Crystal record: La2Pt8P (Amm2)

The starting structure is a calculated one, made by putting other elements into a structure from the Materials Project or the Crystallography Open Database and relaxing it with the learned potential PET-OMat.

How was it computed?
r2SCAN: meta-GGA DFT (VASP), gave the structure
PBEsol: plane-wave DFT (VASP), relaxed for itself
PET-OMAD-S: machine-learned potential, relaxed for itself

Computing times, on virtual CPUs of a shared Intel Xeon server
Method | k-points | One run
r2SCAN (VASP) | 7×6×6 | not given
r2SCAN (GPAW) | 7×6×6 | 9.6 min on 8 CPUs
PBEsol (VASP) | 7×6×6 | not given
rMS-RPBEl (VASP) | 7×6×6 | not given
TPSS (VASP) | 7×6×6 | not given
PET-OMAD-S | n/a | under 1 s on 1 CPU
One run is the wall time to compute the 11-atom cell from scratch, at fixed geometry with those k-points, plus any analysis of its bands, orbitals and charges, which differs between methods.

The formation energy's elemental references include orthorhombic P. The density of states is a broadened average over interpolated bands, and can be 20% or more from the value at the Fermi level itself. The k-mesh alone can make changes of about 3% in the density of states, so its trend here is hardly resolved.

Where are the atoms?
data_La2Pt8P
_symmetry_space_group_name_H-M 'Amm2'
_symmetry_Int_Tables_number 38
_cell_length_a 4.28
_cell_length_b 17.588
_cell_length_c 5.447
_cell_angle_alpha 90
_cell_angle_beta 90
_cell_angle_gamma 90
loop_
_atom_site_label
_atom_site_fract_x
_atom_site_fract_y
_atom_site_fract_z
P1 0.5 0 0.2742
La1 0 0.1243 0.0006
Pt1 0 0 0.4904
Pt2 0.5 0 0.8654
Pt3 0 0.2993 0.0021
Pt4 0.5 0.1097 0.4951
Pt5 0.5 0.2524 0.2571

What does the calculation predict?
Property | Method and value
Formation energy (eV/atom) | r2SCAN gives −1.035, PBEsol gives −0.930, PET-OMAD-S gives −0.867
Volume per atom (Å³) | r2SCAN gives 18.64, PBEsol gives 18.18, PET-OMAD-S gives 18.32
Bulk modulus (GPa) | PET-OMAD-S gives 168
Density of states within 0.4 eV of E_F (states/eV per atom) | r2SCAN gives 0.43, PBEsol gives 0.45

It has no band gap in r2SCAN, and the states at the Fermi level are mainly Pt d.

What is known of its stability?
At 0 K, PET-OMAD-S finds no imaginary vibration in a supercell of 44 atoms.